Trigonal In2SnSiO6 from first principles

This crystal was built from InGeO3 (P-31m) by replacing Ge by Si, then replacing 50% of the Si by Sn in an ordered pattern.

Method
The geometry is from HSE06 (VASP, 520 eV cutoff) under symmetry constraints. Values from r2SCAN (VASP) and the machine-learned potential MACE-MPA-0 follow a separate relaxation.

Computing times, on virtual CPUs of a shared Intel Xeon server
Method | k-points | One run
HSE06 (VASP) | 3×3×2 | 4.4 min on 6 CPUs
r2SCAN (VASP) | 6×6×5 | 4.4 min on 1 CPU
mBJ (VASP) | 6×6×5 | 4.5 min on 1 CPU
DD-r2SCANH (VASP) | 3×3×3 | 3.1 min on 8 CPUs
HSE06+BSE (VASP) | 6×6×5 | 14 min on 16 CPUs
MACE-MPA-0 | n/a | under 1 s on 1 CPU
One run is the wall time to compute the 10-atom cell from scratch, at fixed geometry with those k-points, plus any analysis of its bands, orbitals and charges, which differs between methods. One run of DD-r2SCANH (VASP) leaves out the run for its permittivity. Semilocal runs correct the energies, forces and stresses of HSE06 (VASP) for a coarse k-mesh, and a single run's time leaves them out. The time of a method with +BSE in its name includes its semilocal bands and screening, but not the run whose gap it borrows.

Optical values are for the mean permittivity over polarisations, from direct transitions, broadened by 0.1 eV or more, and lack excitons, local fields and phonons. They have a k-mesh of their own (10×10×8), which can leave them a few per cent off. For HSE06 they come from its own bands, often on a coarser mesh. The onset of absorption is not the band gap. In tests on known crystals, it was typically 23% too low in PBEsol and 8% too low in r2SCAN, but 9% too high with the hybrid HSE06. The HSE06 k-mesh is coarse, which can put its gap about 0.1 eV off.

Structure
The crystal is trigonal (P31m). Its primitive cell in extended XYZ format, in Å:
10
Lattice="4.6272 0 -2.6715 -4.6272 0 -2.6715 0 6.2231 0" pbc="T T T"
O 1.553 1.115 -0.897
O 3.255 5.003 -1.879
O -1.553 1.115 -0.897
O -3.255 5.003 -1.879
O 0 1.115 -3.549
O 0 5.003 -1.584
Sn 0 2.003 0
Si 0 4.598 0
In -1.542 6.192 -2.672
In 1.542 6.192 -2.672

Properties
Band gap (eV): HSE06 gives 2.84, r2SCAN gives 2.06
Formation energy (eV/atom): HSE06 gives −1.770, r2SCAN gives −1.911, MACE-MPA-0 gives −1.811
Volume per atom (Å³): HSE06 gives 15.39, r2SCAN gives 15.46, MACE-MPA-0 gives 16.40
Onset of strong absorption (10 per μm), in eV: HSE06 gives 4.53, r2SCAN gives 3.68

In HSE06 the gap is indirect. Local-orbital BLYP in the program SIESTA disagrees on the band gap, giving 0.99 eV. The hybrid DD-r2SCANH in the program VASP disagrees on the band gap, giving 3.83 eV. Excitons were added by the Bethe-Salpeter equation (HSE06+BSE, in VASP), on r2SCAN bands moved rigidly to the gap of HSE06. The equation's k-mesh and limited bands can put its refractive index 5% off, or 10% near the absorption edge. HSE06's gap is often 1 to 3 eV too narrow in a wide-gap crystal, and about 1 eV in a thin film, which puts the excitons too low by as much, and an index up to 15% too high. In HSE06+BSE, the mean refractive index at 589 nm is 2.15.

Stability
At 0 K, PBEsol in the program VASP finds no imaginary vibration at the zone centre. Its HSE06 energy of mixing from InSiO3 and InSnO3 in the P-31m structure is −17 meV/atom.